Crystal record: Ag3BiO4 (Amm2)

Ag3BiO4 was modelled from Cu3NbO4 (I-42m) by replacing Cu by Ag, then replacing Nb by Bi, then rearranging the Ag and Bi atoms into a pattern of space group Amm2.

Method
Structure relaxed by PBEsol in our DFT code. Also run on that structure: the hybrid HSE06 (our DFT code) and the hybrid HISS+SOC (our DFT code). Relaxed separately: the machine-learned potential MACE-MPA-0.

Computing times, on virtual CPUs of a shared Intel Xeon server
Method | k-points | One run
PBEsol (our DFT code) | 6×6×5 | 2.6 min on 1 CPU
r2SCAN (VASP) | 6×6×5 | not given
mBEEF (VASP) | 6×6×5 | not given
HISS+SOC (our DFT code) | 6×6×5 | 9.9 min on 16 CPUs
HSE06 (our DFT code) | 6×6×5 | 2 min on 12 CPUs
MACE-MPA-0 | n/a | under 1 s on 1 CPU
One run is the wall time to compute the 16-atom cell from scratch, at fixed geometry with those k-points, plus any analysis of its bands, orbitals and charges, which differs between methods.

The cell's proportions changed by 48% as it relaxed. HSE06 tends to make a metal's bands too wide and its moments too large, so a GGA is often nearer to measurement. HISS+SOC tends to make a metal's bands too wide and its moments too large, so a GGA is often nearer to measurement. HISS is a doubly range-separated hybrid on PBE, with exact exchange only at middle range. The density of states is a broadened average over interpolated bands, and can be 20% or more from the value at the Fermi level itself.

Properties
Method | Formation energy (eV/atom) | Volume per atom (Å³) | Density of states within 0.4 eV of E_F (states/eV per atom)
PBEsol | −0.268 | 14.88 | 0.55
HSE06 | n/a | n/a | 0.20
HISS+SOC | n/a | n/a | 0.14
MACE-MPA-0 | −0.420 | 16.25 | n/a

It has no band gap in PBEsol, and the states at the Fermi level are mainly O p and Ag d. It has none in HISS+SOC or HSE06 either.

Stability
At 0 K, MACE-MPA-0 finds a vibration that is very soft or unstable. In PBEsol another ordering, of space group Aem2, lies 110 meV/atom lower.

Structure
Orthorhombic, Amm2 (No. 38), with a = 4.155 Å, b = 7.141 Å, c = 8.023 Å
O 4d (0, 0.281, 0.114), 2b (1/2, 0, 0.969), 2b (1/2, 0, 0.358)
Ag 2a (0, 0, 0.014), 4e (1/2, 0.305, 0.246)
Bi 2a (0, 0, 0.438)